Relaxed structures: TiO

The amount of Ce in TiO was varied, by putting it in place of one Ti atom (6-fold site) in cells of 36, 18 and 12 atoms. In each cell the atoms and the lattice relaxed.

Ce substituting for Ti (6-fold site) in TiO (P-62m), 5.56% Ce, relaxed in r2SCAN:
{"group": "R3", "cell": {"a": 8.722, "c": 17.527}, "sites": [["Ce", "3a", 0, 0, 0.0831], ["O", "9b", 0.0703, 0.8684, 0.8326], ["O", "9b", 0.0703, 0.8699, 0.6671], ["O", "9b", 0.071, 0.8704, 0.5004], ["O", "9b", 0.0728, 0.8703, 0.3336], ["O", "9b", 0.0742, 0.8609, 0.9921], ["O", "9b", 0.0764, 0.8627, 0.174], ["Ti", "3a", 0, 0, 0.2531], ["Ti", "3a", 0, 0, 0.4171], ["Ti", "3a", 0, 0, 0.5838], ["Ti", "3a", 0, 0, 0.7498], ["Ti", "3a", 0, 0, 0.9131], ["Ti", "9b", 0.0037, 0.3346, 0.3326], ["Ti", "9b", 0.0046, 0.6676, 0.2501], ["Ti", "9b", 0.0046, 0.3343, 0.5007], ["Ti", "9b", 0.0081, 0.6727, 0.4167]]}

Ce substituting for Ti (6-fold site) in TiO (P-62m), 5.56% Ce, relaxed in PBEsol:
{"group": "R3", "cell": {"a": 8.68, "c": 17.348}, "sites": [["Ce", "3a", 0, 0, 0.0831], ["O", "9b", 0.0698, 0.868, 0.8325], ["O", "9b", 0.0701, 0.8697, 0.6672], ["O", "9b", 0.0705, 0.8704, 0.5004], ["O", "9b", 0.0721, 0.87, 0.3336], ["O", "9b", 0.0737, 0.8604, 0.992], ["O", "9b", 0.076, 0.8623, 0.1741], ["Ti", "3a", 0, 0, 0.253], ["Ti", "3a", 0, 0, 0.4171], ["Ti", "3a", 0, 0, 0.5838], ["Ti", "3a", 0, 0, 0.7498], ["Ti", "3a", 0, 0, 0.9132], ["Ti", "9b", 0.0036, 0.3344, 0.3327], ["Ti", "9b", 0.0046, 0.3343, 0.5006], ["Ti", "9b", 0.0048, 0.6674, 0.2501], ["Ti", "9b", 0.0066, 0.672, 0.4167]]}

Ce substituting for Ti (6-fold site) in TiO (P-62m), 5.56% Ce, relaxed in r2SCAN+rVV10:
{"group": "R3", "cell": {"a": 8.699, "c": 17.493}, "sites": [["Ce", "3a", 0, 0, 0.4165], ["O", "9b", 0.0699, 0.8681, 0.166], ["O", "9b", 0.07, 0.8697, 0.0005], ["O", "9b", 0.0706, 0.8703, 0.8337], ["O", "9b", 0.0724, 0.8701, 0.6669], ["O", "9b", 0.0739, 0.8607, 0.3254], ["O", "9b", 0.0761, 0.8625, 0.5074], ["Ti", "3a", 0, 0, 0.0832], ["Ti", "3a", 0, 0, 0.2465], ["Ti", "3a", 0, 0, 0.5864], ["Ti", "3a", 0, 0, 0.7504], ["Ti", "3a", 0, 0, 0.9171], ["Ti", "9b", 0.0037, 0.3346, 0.6659], ["Ti", "9b", 0.0046, 0.6675, 0.5834], ["Ti", "9b", 0.0047, 0.3344, 0.834], ["Ti", "9b", 0.0078, 0.6725, 0.75]]}

Ce substituting for Ti (6-fold site) in TiO (P-62m), 5.56% Ce, relaxed in HISS:
{"group": "R3", "cell": {"a": 8.625, "c": 17.487}, "sites": [["Ce", "3a", 0, 0, 0.0832], ["O", "9b", 0.0704, 0.8701, 0.6671], ["O", "9b", 0.0704, 0.8687, 0.8326], ["O", "9b", 0.071, 0.8699, 0.5006], ["O", "9b", 0.0727, 0.8696, 0.3334], ["O", "9b", 0.0741, 0.8616, 0.9928], ["O", "9b", 0.0761, 0.8631, 0.1734], ["Ti", "3a", 0, 0, 0.2531], ["Ti", "3a", 0, 0, 0.4171], ["Ti", "3a", 0, 0, 0.5838], ["Ti", "3a", 0, 0, 0.7498], ["Ti", "3a", 0, 0, 0.9131], ["Ti", "9b", 0.0037, 0.3345, 0.3324], ["Ti", "9b", 0.0041, 0.668, 0.2501], ["Ti", "9b", 0.0046, 0.3342, 0.5009], ["Ti", "9b", 0.0099, 0.6731, 0.4167]]}

Ce substituting for Ti (6-fold site) in TiO (P-62m), 5.56% Ce, relaxed in HSE06:
{"group": "R3", "cell": {"a": 8.661, "c": 17.481}, "sites": [["Ce", "3a", 0, 0, 0.0832], ["O", "9b", 0.0703, 0.87, 0.6671], ["O", "9b", 0.0703, 0.8686, 0.8326], ["O", "9b", 0.071, 0.8701, 0.5005], ["O", "9b", 0.0726, 0.8699, 0.3335], ["O", "9b", 0.0739, 0.8613, 0.9927], ["O", "9b", 0.0759, 0.8628, 0.1734], ["Ti", "3a", 0, 0, 0.253], ["Ti", "3a", 0, 0, 0.4171], ["Ti", "3a", 0, 0, 0.5837], ["Ti", "3a", 0, 0, 0.7498], ["Ti", "3a", 0, 0, 0.9132], ["Ti", "9b", 0.0037, 0.3345, 0.3326], ["Ti", "9b", 0.0041, 0.6677, 0.2501], ["Ti", "9b", 0.0045, 0.3343, 0.5007], ["Ti", "9b", 0.0091, 0.673, 0.4167]]}

Ce substituting for Ti (6-fold site) in TiO (P-62m), 11.1% Ce, relaxed in r2SCAN:
{"group": "R3", "cell": {"a": 8.814, "c": 8.933}, "sites": [["Ce", "3a", 0, 0, 0.5002], ["O", "9b", 0.0725, 0.2021, 0.0007], ["O", "9b", 0.0749, 0.212, 0.6811], ["O", "9b", 0.0755, 0.2112, 0.3182], ["Ti", "3a", 0, 0, 0.1607], ["Ti", "3a", 0, 0, 0.8393], ["Ti", "9b", 0.0003, 0.6704, 0], ["Ti", "9b", 0.0068, 0.3374, 0.8332]]}

Ce substituting for Ti (6-fold site) in TiO (P-62m), 11.1% Ce, relaxed in PBEsol:
{"group": "R3", "cell": {"a": 8.768, "c": 8.84}, "sites": [["Ce", "3a", 0, 0, 0.5001], ["O", "9b", 0.0718, 0.2018, 0.0009], ["O", "9b", 0.0741, 0.2118, 0.6814], ["O", "9b", 0.0751, 0.2113, 0.3177], ["Ti", "3a", 0, 0, 0.1608], ["Ti", "3a", 0, 0, 0.8392], ["Ti", "9b", 0.0002, 0.6704, 0], ["Ti", "9b", 0.0047, 0.3363, 0.8333]]}

Ce substituting for Ti (6-fold site) in TiO (P-62m), 11.1% Ce, relaxed in r2SCAN+rVV10:
{"group": "R3", "cell": {"a": 8.79, "c": 8.914}, "sites": [["Ce", "3a", 0, 0, 0.5002], ["O", "9b", 0.072, 0.202, 0.0007], ["O", "9b", 0.0745, 0.2118, 0.6812], ["O", "9b", 0.0752, 0.2112, 0.3181], ["Ti", "3a", 0, 0, 0.1607], ["Ti", "3a", 0, 0, 0.8393], ["Ti", "9b", 0.0003, 0.6704, 0], ["Ti", "9b", 0.0062, 0.3371, 0.8332]]}

Ce substituting for Ti (6-fold site) in TiO (P-62m), 11.1% Ce, relaxed in HISS:
{"group": "R3", "cell": {"a": 8.725, "c": 8.906}, "sites": [["Ce", "3a", 0, 0, 0.8342], ["O", "9b", 0.0727, 0.2027, 0.3345], ["O", "9b", 0.0748, 0.2118, 0.0127], ["O", "9b", 0.0759, 0.2099, 0.6527], ["Ti", "3a", 0, 0, 0.1727], ["Ti", "3a", 0, 0, 0.4938], ["Ti", "9b", 0.0002, 0.6705, 0.3333], ["Ti", "9b", 0.0098, 0.3396, 0.1666]]}

Ce substituting for Ti (6-fold site) in TiO (P-62m), 11.1% Ce, relaxed in HSE06:
{"group": "R3", "cell": {"a": 8.754, "c": 8.902}, "sites": [["Ce", "3a", 0, 0, 0.5007], ["O", "9b", 0.0723, 0.2023, 0.0009], ["O", "9b", 0.0748, 0.2119, 0.6795], ["O", "9b", 0.0752, 0.2103, 0.3196], ["Ti", "3a", 0, 0, 0.1609], ["Ti", "3a", 0, 0, 0.839], ["Ti", "9b", 0.0005, 0.6706, 0], ["Ti", "9b", 0.0085, 0.3384, 0.8332]]}

Ce substituting for Ti (6-fold site) in TiO (P-62m), 16.7% Ce, relaxed in r2SCAN:
{"group": "P-6", "cell": {"a": 5.12, "c": 6.075}, "sites": [["Ce", "1e", "2/3", "1/3", 0], ["O", "6l", 0.0135, 0.62, 0.2734], ["Ti", "1c", "1/3", "2/3", 0], ["Ti", "1d", "1/3", "2/3", 0.5], ["Ti", "1f", "2/3", "1/3", 0.5], ["Ti", "2g", 0, 0, 0.2622]]}

Ce substituting for Ti (6-fold site) in TiO (P-62m), 16.7% Ce, relaxed in PBEsol:
{"group": "P-6", "cell": {"a": 5.092, "c": 6.014}, "sites": [["Ce", "1e", "2/3", "1/3", 0], ["O", "6l", 0.0139, 0.6192, 0.2732], ["Ti", "1c", "1/3", "2/3", 0], ["Ti", "1d", "1/3", "2/3", 0.5], ["Ti", "1f", "2/3", "1/3", 0.5], ["Ti", "2g", 0, 0, 0.2609]]}

Ce substituting for Ti (6-fold site) in TiO (P-62m), 16.7% Ce, relaxed in r2SCAN+rVV10:
{"group": "P-6", "cell": {"a": 5.106, "c": 6.061}, "sites": [["Ce", "1e", "2/3", "1/3", 0], ["O", "6l", 0.0136, 0.6194, 0.2733], ["Ti", "1c", "1/3", "2/3", 0], ["Ti", "1d", "1/3", "2/3", 0.5], ["Ti", "1f", "2/3", "1/3", 0.5], ["Ti", "2g", 0, 0, 0.2619]]}

Ce substituting for Ti (6-fold site) in TiO (P-62m), 16.7% Ce, relaxed in HISS:
{"group": "P-6", "cell": {"a": 5.073, "c": 6.037}, "sites": [["Ce", "1e", "2/3", "1/3", 0], ["O", "6l", 0.0131, 0.6201, 0.2713], ["Ti", "1c", "1/3", "2/3", 0], ["Ti", "1d", "1/3", "2/3", 0.5], ["Ti", "1f", "2/3", "1/3", 0.5], ["Ti", "2g", 0, 0, 0.2642]]}

Ce substituting for Ti (6-fold site) in TiO (P-62m), 16.7% Ce, relaxed in HSE06:
{"group": "P-6", "cell": {"a": 5.088, "c": 6.038}, "sites": [["Ce", "1e", "2/3", "1/3", 0], ["O", "6l", 0.0132, 0.6195, 0.2712], ["Ti", "1c", "1/3", "2/3", 0], ["Ti", "1d", "1/3", "2/3", 0.5], ["Ti", "1f", "2/3", "1/3", 0.5], ["Ti", "2g", 0, 0, 0.2621]]}
